Crystal record: InGeSb (P63mc)

This crystal was built from InSnSb (P63mc) by replacing Sn by Ge.

How was it computed?
We optimised the atoms and lattice with plane-wave r2SCAN in our DFT code, keeping the symmetry. For comparison we relaxed it with the hybrid HSE06 (our DFT code), PBEsol (our DFT code) and the machine-learned potential PET-MAD-S 1.6.

Computing times, on virtual CPUs of a shared AMD EPYC server
Method | k-points | One run
r2SCAN (our DFT code) | 11×11×4 | 68 s on 1 CPU
PBEsol (our DFT code) | 11×11×4 | 44 s on 1 CPU
rSCAN (VASP) | 11×11×4 | not given
OFR2 (VASP) | 11×11×4 | not given
HSE06 (our DFT code) | 9×9×3 | 76 s on 6 CPUs
PET-MAD-S 1.6 | n/a | under 1 s on 1 CPU
One run is the wall time to compute the 6-atom cell from scratch, at fixed geometry with those k-points, plus any analysis of its bands, orbitals and charges, which differs between methods.

HSE06 tends to make a metal's bands too wide and its moments too large, so a GGA is often nearer to measurement. The density of states is a broadened average over interpolated bands, and can be 20% or more from the value at the Fermi level itself.

Where are the atoms?
The crystal is hexagonal (P63mc). Its primitive cell in extended XYZ format, in Å:
6
Lattice="0 3.5508 2.05 0 -3.5508 2.05 10.9542 0 0" pbc="T T T"
In 10.813 -1.184 2.05
In 5.336 1.184 2.05
Ge 3.47 -1.184 2.05
Ge 8.947 1.184 2.05
Sb 2.006 0 0
Sb 7.483 0 0

What is known of its stability?
At 0 K, r2SCAN finds no imaginary vibration at the zone centre. In r2SCAN it is unstable against its elements.

What does the calculation predict?
Property | r2SCAN | HSE06 | PBEsol | PET-MAD-S 1.6
Formation energy (eV/atom) | 0.095 | 0.102 | 0.072 | 0.101
Volume per atom (Å³) | 26.58 | 26.78 | 25.72 | 27.20
Bulk modulus (GPa) | n/a | 33 | 43 | 31
Density of states at E_F (states/eV per atom) | 0.40 | 0.36 | 0.44 | n/a
Shear modulus (GPa) | n/a | 21 | 19 | 18
Debye temperature from elasticity (K) | n/a | 199 | 190 | 184
Highest phonon at Γ (cm⁻¹) | 173 | 181 | 170 | 175

It has no band gap in r2SCAN, and the states at the Fermi level are mainly In p, Ge p and Sb p. It has none in HSE06 either.